Crystal record: Tl5Ga3 (C2/m)

This crystal was built from In5Ga3 (C2/m; itself made from In by substitution) by replacing In by Tl.

Method
Structure relaxed by PBEsol in the program VASP.

Computing times, on virtual CPUs of a shared server
Method | k-points | One run
PBEsol (VASP) | 7×7×7 | 3 min on 4 CPUs
One run is the wall time to compute the 8-atom cell from scratch, at fixed geometry with those k-points, plus any analysis of its bands, orbitals and charges, which differs between methods.

A machine-learned potential finds that this structure, once disturbed, distorts and gains at least 45 meV per atom. The density of states is a broadened average over interpolated bands, and can be 20% or more from the value at the Fermi level itself.

Structure
The crystal is monoclinic (C2/m). Its primitive cell in fractional coordinates:
a, b, c = 6.516, 6.516, 6.393 Å; α, β, γ = 117.35°, 117.35°, 59.79°
Ga 0.5 0 0
Ga 0 0 0.5
Ga 0 0.5 0
Tl 0.5 0.5 0.5
Tl 0.5 0.5 0
Tl 0.5 0 0.5
Tl 0 0.5 0.5
Tl 0 0 0

Properties
Property | PBEsol
Formation energy (eV/atom) | 0.124
Volume per atom (Å³) | 24.87
Density of states at E_F (states/eV per atom) | 0.48

It has no band gap in PBEsol, and the states at the Fermi level are mainly Tl p and Ga p. The machine-learned potential SevenNet-0 has no result, as it relaxes the crystal to another structure.

Stability
In PBEsol it is unstable against its elements.